Orthorhombic CaFeIn3Ge from first principles

The starting structure is that of CaNiIn4 (Cmcm), with Ni replaced by Fe, and the In on one of its sites replaced by Ge.

VASP relaxed the atoms and the lattice in PBE, with PBE PAW potentials (Ca_pv, Fe_pv, Ge_d, In_d), a 520 eV cutoff, Gaussian smearing of 0.1 eV and 6×4×2 k-points along the computed cell's own vectors. The spins are collinear and spin–orbit coupling is left out, so no moment has an orbital part. An atom's moment is the part within a sphere round it, so the atoms' moments needn't add up to the cell's. In a test, such moments on V to Ni lay typically 0.2 to 0.4 μB from measured ordered moments. In a test, a search of spin orders like the one below ended with antiparallel spins for three in four known antiferromagnets, and with parallel ones for seven in eight ferromagnets.

Computing times, on virtual CPUs of a shared server
Method | k-points | Work | Runs | Total CPU time
PBE (VASP) | 6×4×2 | 1 cell of 24 atoms, relaxed | 13 | 20 h
A total includes any relaxation, mostly from another method's geometry, and further runs for band edges, spin states, other properties or references, whose cells and meshes can differ.

The PBE formation energy is against the pure elements, each relaxed by the same method, and has no fitted corrections. In a test on known compounds, such values lay typically 0.05 eV per atom from measured enthalpies, and over 0.18 in one case of ten. It doesn't show whether the crystal is stable against other compounds.

The crystal is orthorhombic (Cmcm). Its 24-atom cell in JSON:
{"lattice_angstrom": [[4.3175, 0.0, 0.0], [0.0, 0.0, 7.44], [0.0, -16.859, 0.0]], "species": ["Ca", "Ca", "Ca", "Ca", "Fe", "Fe", "Fe", "Fe", "Ge", "Ge", "Ge", "Ge", "In", "In", "In", "In", "In", "In", "In", "In", "In", "In", "In", "In"], "fractional": [[0.5, 0.25, 0.3809], [0.0, 0.75, 0.1191], [0.0, 0.25, 0.8809], [0.5, 0.75, 0.6191], [0.0, 0.25, 0.2253], [0.5, 0.75, 0.2747], [0.5, 0.25, 0.7253], [0.0, 0.75, 0.7747], [0.5, 0.0, 0.0], [0.5, 0.5, 0.0], [0.0, 0.0, 0.5], [0.0, 0.5, 0.5], [0.0, 0.5453, 0.3174], [0.0, 0.25, 0.0683], [0.5, 0.0453, 0.1826], [0.5, 0.75, 0.4317], [0.5, 0.4547, 0.1826], [0.0, 0.9547, 0.3174], [0.5, 0.5453, 0.8174], [0.5, 0.25, 0.5683], [0.0, 0.0453, 0.6826], [0.0, 0.75, 0.9317], [0.0, 0.4547, 0.6826], [0.5, 0.9547, 0.8174]]}

Spin moments in μB, in the same order of atoms:
PBE: −0.02 −0.02 0.02 0.02 2.05 2.05 −2.05 −2.05 0.00 0.00 0.00 0.00 −0.04 −0.02 −0.04 −0.02 −0.04 −0.04 0.04 0.02 0.04 0.02 0.04 0.04

Net spin moment of the 24-atom cell: PBE gives 0.00 μB
Formation energy: PBE gives −0.061 eV/atom
Volume: PBE gives 22.56 Å³ per atom

In PBE the state given has antiparallel spins that cancel, and no gap or one of under 0.1 eV. Its spins started with sizes of 3 μB on Fe. The cell was doubled to hold this order. The crystal was first relaxed from a start with parallel spins, and two other patterns of signs were then tried at that geometry. The lower lay 31 meV per atom of Fe below the first state, so it was relaxed in its turn and is the one given. The first had parallel spins, with a net moment of 6.62 μB for this cell. An order that wasn't tried may lie lower. The relaxation kept the symmetry of the atoms and their starting spins. Any distortions of under 0.02 Å were then averaged out.